Cubic HfIrCo4 from first principles

The starting structure is a calculated one from the Alexandria database (agm001173048).

Method
r2SCAN: meta-GGA DFT (our DFT code), gave the structure
HSE06: hybrid DFT (our DFT code), relaxed for itself
PBEsol: plane-wave DFT (our DFT code), relaxed for itself
SevenNet-l3i5: machine-learned potential, relaxed for itself

Computing times, on virtual CPUs of a shared Intel Xeon server
Method | k-points | One run
r2SCAN (our DFT code) | 10×10×10 | 2.4 min on 2 CPUs
PBEsol (our DFT code) | 10×10×10 | 2.3 min on 1 CPU
TM (VASP) | 10×10×10 | not given
r2SCAN+rVV10 (our DFT code) | 10×10×10 | 4.1 min on 2 CPUs
HSE06 (our DFT code) | 8×8×8 | 2.6 min on 12 CPUs
SevenNet-l3i5 | n/a | 1.1 s on 1 CPU
PBEsol+DMFT (w2dynamics) | 16×16×16 | not given
One run is the wall time to compute the 6-atom cell from scratch, at fixed geometry with those k-points, plus any analysis of its bands, orbitals and charges, which differs between methods. DMFT's k-points and times are for primitive cells, which can have fewer atoms, and one run covers its bands and all the iterations of its loop.

r2SCAN tends to overstate a metal's moments. HSE06 tends to make a metal's bands too wide and its moments too large, so a GGA is often nearer to measurement. The density of states is a broadened average over interpolated bands, and can be 20% or more from the value at the Fermi level itself. The spins were started parallel, and another order may lie lower. A review of the runs doubts the density of states from r2SCAN (our DFT code) and r2SCAN+rVV10 (our DFT code), as the average over energy may be far from the value at the Fermi level itself, and can even change the other way. A review of the runs doubts the density of states from HSE06 (our DFT code), as the k-mesh, or the interpolation on it, may be too coarse.

Structure
{"space_group": "F-43m (No. 216)", "abc_angstrom": [6.734, 6.734, 6.734], "angles": [90, 90, 90], "sites": [["Co", "16e", 0.1252, 0.1252, 0.6252], ["Hf", "4a", 0, 0, 0], ["Ir", "4c", 0.25, 0.25, 0.25]]}

Properties
Formation energy (eV/atom): r2SCAN gives −0.305, HSE06 gives −0.336, PBEsol gives −0.287, SevenNet-l3i5 gives −0.313
Spin moment per atom (μB): r2SCAN gives 1.19, HSE06 gives 1.30, PBEsol gives 1.00
Volume per atom (Å³): r2SCAN gives 12.73, HSE06 gives 13.17, PBEsol gives 12.37, SevenNet-l3i5 gives 12.97
Bulk modulus (GPa): PBEsol gives 243, SevenNet-l3i5 gives 185
Density of states at E_F (states/eV per atom): r2SCAN gives 0.87, HSE06 gives 0.59, PBEsol gives 1.24
Shear modulus (GPa): PBEsol gives 100, SevenNet-l3i5 gives 75
Debye temperature from elasticity (K): PBEsol gives 392, SevenNet-l3i5 gives 342

It has no band gap in r2SCAN, and the states at the Fermi level are mainly Co d. It has none in HSE06 either. Dynamical mean-field theory (PBEsol+DMFT in w2dynamics; U = 7.3 eV and J = 0.88 eV on Co d) describes the paramagnet at 600 K. Such results depend on U and J. The paramagnet is a Fermi liquid. It has a mass enhancement of 1.9 and unscreened d moments of up to 0.7 μB.

Stability
At 0 K, r2SCAN finds no imaginary vibration at the zone centre.